Ti2VS3 (P6322)

This crystal was modelled from TiS (P63/mmc) by replacing 33.3% of the Ti by V in an ordered pattern.

Method
We optimised the atoms and lattice with plane-wave r2SCAN in VASP, keeping the symmetry. We then ran the hybrid HSE06 (VASP) on the result. For comparison we relaxed it with PBEsol (GPAW) and the machine-learned potential PET-OMat-S.

Computing times, on virtual CPUs of a shared Intel Xeon server
Method | k-points | One run
r2SCAN (VASP) | 6×6×5 | not given
r2SCAN (GPAW) | 6×6×5 | 4.2 min on 8 CPUs
PBEsol (GPAW) | 6×6×5 | 2.5 min on 4 CPUs
HSE06 (VASP) | 6×6×6 | not given
PET-OMat-S | n/a | under 1 s on 1 CPU
PBEsol+DMFT (w2dynamics) | 8×8×6 | not given
One run is the wall time to compute the 12-atom cell from scratch, at fixed geometry with those k-points, plus any analysis of its bands, orbitals and charges, which differs between methods. HSE06 (VASP) takes its exact exchange from every second k-point along each axis. DMFT's k-points and times are for primitive cells, which can have fewer atoms, and one run covers its bands and all the iterations of its loop.

The formation energy's elemental references include the S8 molecule. HSE06 tends to make a metal's bands too wide and its moments too large, so a GGA is often nearer to measurement. The density of states is a broadened average over interpolated bands, and can be 20% or more from the value at the Fermi level itself.

Structure
The crystal is hexagonal (P6322). Its primitive cell in POSCAR format:
Ti2VS3
1.0
0 5.6254 0
-4.8717 -2.8127 0
0 0 6.2784
S V Ti
6 2 4
Direct
0.3304 0.9971 0.25
0.6667 0.6696 0.25
0.0029 0.3333 0.25
0.0029 0.6696 0.75
0.3304 0.3333 0.75
0.6667 0.9971 0.75
0 0 0
0.3333 0.6667 0.5
0.3333 0.6667 0
0.6667 0.3333 0
0 0 0.5
0.6667 0.3333 0.5

Properties
Property | r2SCAN | HSE06 | PBEsol | PET-OMat-S
Formation energy (eV/atom) | −1.396 | n/a | −1.412 | −1.257
Volume per atom (Å³) | 14.34 | n/a | 13.82 | 14.36
Bulk modulus (GPa) | n/a | n/a | n/a | 128
Density of states within 0.4 eV of E_F (states/eV per atom) | 0.68 | 0.46 | 0.64 | n/a

It has no band gap in r2SCAN, and the states at the Fermi level are mainly Ti d and V d. It has none in HSE06 either. VdW-DF2 in the program VASP disagrees on the density of states within 0.4 eV of E_F, giving 0.93 states/eV per atom. Dynamical mean-field theory (PBEsol+DMFT in w2dynamics; U = 3.7 eV and J = 0.57 eV on Ti d; U = 4.9 eV and J = 0.64 eV on V d; a static U of 3 eV on S p) describes the paramagnet at 600 K. Such results depend on U and J, and some true Mott insulators stay metals. The paramagnet is a Fermi liquid. It has a mass enhancement of 1.4 and no large unscreened d moment.

Stability
At 0 K, PET-OMat-S finds no imaginary vibration at the zone centre.